Relaxed structures: Ta2WSe4Te2

One point defect at a time was put into Ta2WSe4Te2: Se vacancy (site 3 of 4); Te vacancy (site 2 of 2); B interstitial. The perfect cell has 36 atoms. Its lattice was held, and the atoms relaxed.

Ta2WSe4Te2 (P3m1), relaxed in r2SCAN+rVV10:
{"group": "P3m1", "cell": {"a": 3.474, "c": 20.722}, "sites": [["Se", "1a", 0, 0, 0.6046], ["Se", "1a", 0, 0, 0.7642], ["Se", "1b", "1/3", "2/3", 0.0778], ["Se", "1b", "1/3", "2/3", 0.9182], ["Ta", "1a", 0, 0, 0.9979], ["Ta", "1b", "1/3", "2/3", 0.6845], ["Te", "1b", "1/3", "2/3", 0.2681], ["Te", "1b", "1/3", "2/3", 0.4445], ["W", "1a", 0, 0, 0.3562]]}

Ta2WSe4Te2 (P3m1), relaxed in rVV10:
{"group": "P3m1", "cell": {"a": 3.523, "c": 20.705}, "sites": [["Se", "1a", 0, 0, 0.6033], ["Se", "1a", 0, 0, 0.766], ["Se", "1b", "1/3", "2/3", 0.0806], ["Se", "1b", "1/3", "2/3", 0.9178], ["Ta", "1a", 0, 0, 0.9992], ["Ta", "1b", "1/3", "2/3", 0.6847], ["Te", "1b", "1/3", "2/3", 0.2648], ["Te", "1b", "1/3", "2/3", 0.4449], ["W", "1a", 0, 0, 0.3548]]}

A neutral Se vacancy (site 3 of 4) in Ta2WSe4Te2 (P3m1), 36-atom cell, relaxed in r2SCAN+rVV10:
{"group": "P3m1", "cell": {"a": 6.949, "c": 20.722}, "sites": [["Se", "1a", 0, 0, 0.9505], ["Se", "1b", "1/3", "2/3", 0.2384], ["Se", "1b", "1/3", "2/3", 0.392], ["Se", "3d", 0.0035, 0.5018, 0.9169], ["Se", "3d", 0.0069, 0.5034, 0.0833], ["Se", "3d", 0.3302, 0.1651, 0.2347], ["Se", "3d", 0.3306, 0.1653, 0.396], ["Ta", "1a", 0, 0, 0.3156], ["Ta", "1b", "1/3", "2/3", 0.0001], ["Ta", "3d", 0.382, 0.191, 0.0003], ["Ta", "3d", 0.5073, 0.0146, 0.3154], ["Te", "1a", 0, 0, 0.555], ["Te", "1a", 0, 0, 0.7319], ["Te", "3d", 0.0002, 0.5001, 0.731], ["Te", "3d", 0.5001, 0.0001, 0.555], ["W", "1b", "1/3", "2/3", 0.6431], ["W", "3d", 0.3327, 0.1664, 0.6433]]}

A neutral Te vacancy (site 2 of 2) in Ta2WSe4Te2 (P3m1), 36-atom cell, relaxed in r2SCAN+rVV10:
{"group": "P3m1", "cell": {"a": 6.949, "c": 20.722}, "sites": [["Se", "1a", 0, 0, 0.0825], ["Se", "1a", 0, 0, 0.9157], ["Se", "1b", "1/3", "2/3", 0.2328], ["Se", "1b", "1/3", "2/3", 0.3992], ["Se", "3d", 0.336, 0.168, 0.3943], ["Se", "3d", 0.3363, 0.1681, 0.2372], ["Se", "3d", 0.5012, 0.0023, 0.9212], ["Se", "3d", 0.5016, 0.0031, 0.0782], ["Ta", "1a", 0, 0, 0.3155], ["Ta", "1b", "1/3", "2/3", 0], ["Ta", "3d", 0.0151, 0.5075, 0.3157], ["Ta", "3d", 0.3181, 0.1591, 0.9996], ["Te", "1a", 0, 0, 0.5452], ["Te", "3d", 0.501, 0.002, 0.7328], ["Te", "3d", 0.5046, 0.0092, 0.5626], ["W", "1b", "1/3", "2/3", 0.6467], ["W", "3d", 0.2852, 0.1426, 0.6462]]}

A neutral B interstitial in Ta2WSe4Te2 (P3m1), 36-atom cell, relaxed in r2SCAN+rVV10:
{"group": "P3m1", "cell": {"a": 6.949, "c": 20.722}, "sites": [["B", "1b", "1/3", "2/3", 0.6441], ["Se", "1a", 0, 0, 0.2342], ["Se", "1a", 0, 0, 0.4004], ["Se", "1c", "2/3", "1/3", 0.0809], ["Se", "1c", "2/3", "1/3", 0.9275], ["Se", "3d", 0.0027, 0.5013, 0.2384], ["Se", "3d", 0.0029, 0.5015, 0.3954], ["Se", "3d", 0.1651, 0.3301, 0.0843], ["Se", "3d", 0.1653, 0.3306, 0.9229], ["Ta", "1a", 0, 0, 0.0037], ["Ta", "1c", "2/3", "1/3", 0.3167], ["Ta", "3d", 0.0145, 0.5072, 0.0041], ["Ta", "3d", 0.1592, 0.3184, 0.3168], ["Te", "1c", "2/3", "1/3", 0.545], ["Te", "1c", "2/3", "1/3", 0.7458], ["Te", "3d", 0.1678, 0.3355, 0.5583], ["Te", "3d", 0.1679, 0.3359, 0.7318], ["W", "1a", 0, 0, 0.6453], ["W", "3d", 0.5211, 0.0421, 0.6452]]}

A neutral B interstitial in Ta2WSe4Te2 (P3m1), 36-atom cell, relaxed in rVV10:
{"group": "P3m1", "cell": {"a": 7.047, "c": 20.705}, "sites": [["B", "1b", "1/3", "2/3", 0.6454], ["Se", "1a", 0, 0, 0.2328], ["Se", "1a", 0, 0, 0.401], ["Se", "1c", "2/3", "1/3", 0.0819], ["Se", "1c", "2/3", "1/3", 0.9249], ["Se", "3d", 0.0022, 0.5011, 0.2362], ["Se", "3d", 0.0027, 0.5013, 0.3966], ["Se", "3d", 0.1653, 0.3306, 0.0847], ["Se", "3d", 0.1656, 0.3312, 0.9204], ["Ta", "1a", 0, 0, 0.0026], ["Ta", "1c", "2/3", "1/3", 0.3162], ["Ta", "3d", 0.0121, 0.506, 0.0031], ["Ta", "3d", 0.1607, 0.3214, 0.3163], ["Te", "1c", "2/3", "1/3", 0.5447], ["Te", "1c", "2/3", "1/3", 0.7489], ["Te", "3d", 0.1676, 0.3352, 0.5577], ["Te", "3d", 0.1679, 0.3358, 0.7351], ["W", "1a", 0, 0, 0.6467], ["W", "3d", 0.5207, 0.0413, 0.6466]]}
